In3GaAs2Sb2 (P3m1)

This crystal was built from Ga2AsSb (P3m1; itself made from GaAs by substitution) by replacing 75% of the Ga by In in an ordered pattern. Its cell repeats the parent's along one axis only, so it is a superlattice, whose gap and energy can be far from those of a well-mixed alloy.

How was it computed?
The geometry is from PBE (VASP, 450 eV cutoff) under symmetry constraints. Values from the machine-learned potential PET-MAD-S 1.6 follow a separate relaxation.

Computing times, on virtual CPUs of a shared server
Method | k-points | One run
PBE (VASP) | 10×10×3 | 3.9 min on 1 CPU
PET-MAD-S 1.6 | n/a | under 1 s on 1 CPU
One run is the wall time to compute the 8-atom cell from scratch, at fixed geometry with those k-points, plus any analysis of its bands, orbitals and charges, which differs between methods.

The density of states is a broadened average over interpolated bands, and can be 20% or more from the value at the Fermi level itself.

Where are the atoms?
The crystal is trigonal (P3m1). Its primitive cell in POSCAR format:
In3GaAs2Sb2
1.0
-2.2241 3.8522 0
-2.2241 -3.8522 0
0 0 14.6679
Ga In As Sb
1 3 2 2
Direct
0.3333 0.6667 0.5064
0.3333 0.6667 0.0081
0.6667 0.3333 0.2495
0.6667 0.3333 0.7368
0.3333 0.6667 0.1907
0.3333 0.6667 0.6779
0.6667 0.3333 0.4461
0.6667 0.3333 0.9325

What is known of its stability?
At 0 K, PET-MAD-S 1.6 finds no imaginary vibration in a supercell of 32 atoms.

What does the calculation predict?
Property | PBE | PET-MAD-S 1.6
Formation energy (eV/atom) | −0.167 | −0.284
Volume per atom (Å³) | 31.42 | 30.11
Bulk modulus (GPa) | n/a | 51
Density of states within 0.4 eV of E_F (states/eV per atom) | 0.05 | n/a

It has no band gap in PBE.